Orthorhombic CuAlSiO4 from first principles

This crystal was derived from CuInSiO4 (Imma; itself made from Mg2SiO4 by substitution) by replacing In by Al.

Method
r2SCAN: meta-GGA DFT (our DFT code), gave the structure
HSE06: hybrid DFT (VASP), at the r2SCAN geometry
PBEsol: plane-wave DFT (our DFT code), relaxed for itself

Computing times, on virtual CPUs of a shared AMD EPYC server
Method | k-points | One run
r2SCAN (our DFT code) | 5×5×5 | 26 s on 1 CPU
r2SCAN (VASP) | 5×5×5 | not given
PBEsol (our DFT code) | 5×5×5 | 14 s on 1 CPU
LAK (VASP) | 5×5×5 | not given
mBEEF (VASP) | 5×5×5 | not given
HSE06 (VASP) | 3×3×3 | not given
HSE12s (VASP) | 3×3×3 | not given
One run is the wall time to compute the 14-atom cell from scratch, at fixed geometry with those k-points, plus any analysis of its bands, orbitals and charges, which differs between methods.

Structure
The crystal is orthorhombic (Imma). Its primitive cell in fractional coordinates:
a, b, c = 5.664, 5.664, 5.664 Å; α, β, γ = 116.17°, 122.98°, 90.83°
O 0.7619 0.2315 0.9696
O 0.2634 0.7652 0.4981
O 0.7619 0.7923 0.5304
O 0.7671 0.7652 0.0019
O 0.2381 0.7685 0.0304
O 0.7366 0.2348 0.5019
O 0.2381 0.2077 0.4696
O 0.2329 0.2348 0.9981
Si 0.3588 0.1088 0.25
Si 0.6412 0.8912 0.75
Cu 0.5 0.5 0
Cu 0 0.5 0.5
Al 0 0 0.5
Al 0 0.5 0

Al has 6 O at 1.90 to 2.01 Å; Cu has 6 O at 2.11 to 2.16 Å; Si has 4 O at 1.63 to 1.69 Å.

Stability
At 0 K, PBEsol finds it unstable, with imaginary vibration at the zone centre (down to 69i cm⁻¹).

Properties
Property | Method and value
Band gap (eV) | r2SCAN gives 0.69, HSE06 gives 2.23, PBEsol gives 0.14
Formation energy (eV/atom) | r2SCAN gives −2.269, PBEsol gives −2.121
Volume per atom (Å³) | r2SCAN gives 9.20, PBEsol gives 9.21
Bulk modulus (GPa) | PBEsol gives 209
Harmonic-mean electron mass (m_e) | r2SCAN gives 0.386
Shear modulus (GPa) | PBEsol gives 62

In r2SCAN the valence edge is mainly Cu d. The hybrid HSE12s in the program VASP disagrees on the band gap, giving 2.81 eV.